Relaxed structures: CuInO2

Films of CuInO2 with (11-20) faces were cut to different thicknesses. Each has the bulk's composition, and bare surfaces. The in-plane lattice was held at the bulk's, and all atoms relaxed.

The (11-20) surface of CuInO2 (P63/mmc), 5.0 Å film, relaxed in PBEsol (VASP):
24
Lattice="11.5374 0 0 0 5.7338 0 0 0 16.3104" pbc="T T F"
O 6.837 1.14 6.52
O 10.469 1.14 6.52
O 1.068 4.594 6.52
O 4.7 4.594 6.52
In 0 2.867 6.592
In 5.769 2.867 6.592
Cu 8.653 1.297 6.699
Cu 2.884 4.436 6.699
In 0 0 8.155
In 5.769 0 8.155
O 1.094 1.834 8.155
O 4.675 1.834 8.155
Cu 2.884 1.94 8.155
Cu 8.653 3.793 8.155
O 6.862 3.9 8.155
O 10.444 3.9 8.155
Cu 8.653 1.297 9.611
Cu 2.884 4.436 9.611
In 0 2.867 9.718
In 5.769 2.867 9.718
O 6.837 1.14 9.79
O 10.469 1.14 9.79
O 1.068 4.594 9.79
O 4.7 4.594 9.79

The (11-20) surface of CuInO2 (P63/mmc), 6.6 Å film, relaxed in PBEsol (VASP):
32
Lattice="11.5374 0 0 0 5.7338 0 0 0 17.9656" pbc="T T F"
O 6.837 1.151 6.471
O 10.469 1.151 6.471
O 1.068 4.583 6.471
O 4.7 4.583 6.471
Cu 8.653 1.294 6.676
In 0 2.867 6.711
In 5.769 2.867 6.711
Cu 2.884 4.44 6.676
In 0 0 7.993
In 5.769 0 7.993
O 1.075 1.861 8.256
Cu 2.884 1.895 8.34
O 4.694 1.861 8.256
Cu 8.653 3.839 8.34
O 6.843 3.873 8.256
O 10.463 3.873 8.256
Cu 8.653 0.972 9.626
Cu 2.884 4.762 9.626
O 6.843 1.006 9.709
O 10.463 1.006 9.709
O 1.075 4.727 9.709
O 4.694 4.727 9.709
In 0 2.867 9.972
In 5.769 2.867 9.972
In 0 0 11.255
In 5.769 0 11.255
Cu 2.884 1.573 11.29
Cu 8.653 4.161 11.29
O 1.068 1.716 11.495
O 4.7 1.716 11.495
O 6.837 4.018 11.495
O 10.469 4.018 11.495

The (11-20) surface of CuInO2 (P63/mmc), 8.3 Å film, relaxed in PBEsol (VASP):
40
Lattice="11.5374 0 0 0 5.7338 0 0 0 19.6208" pbc="T T F"
O 6.838 1.139 6.508
O 10.468 1.139 6.508
O 1.07 4.595 6.508
O 4.699 4.595 6.508
In 0 2.867 6.633
In 5.769 2.867 6.633
Cu 8.653 1.295 6.691
Cu 2.884 4.439 6.691
In 0 0 8.086
In 5.769 0 8.086
O 1.08 1.868 8.194
O 4.689 1.868 8.194
O 6.849 3.866 8.194
O 10.457 3.866 8.194
Cu 2.884 1.925 8.279
Cu 8.653 3.809 8.279
O 6.82 0.957 9.81
Cu 8.653 0.987 9.81
O 10.486 0.957 9.81
In 0 2.867 9.81
In 5.769 2.867 9.81
Cu 2.884 4.747 9.81
O 1.052 4.777 9.81
O 4.717 4.777 9.81
Cu 2.884 1.925 11.342
Cu 8.653 3.809 11.342
O 1.08 1.868 11.427
O 4.689 1.868 11.427
O 6.849 3.866 11.427
O 10.457 3.866 11.427
In 0 0 11.535
In 5.769 0 11.535
Cu 8.653 1.295 12.93
Cu 2.884 4.439 12.93
In 0 2.867 12.988
In 5.769 2.867 12.988
O 6.838 1.139 13.113
O 10.468 1.139 13.113
O 1.07 4.595 13.113
O 4.699 4.595 13.113
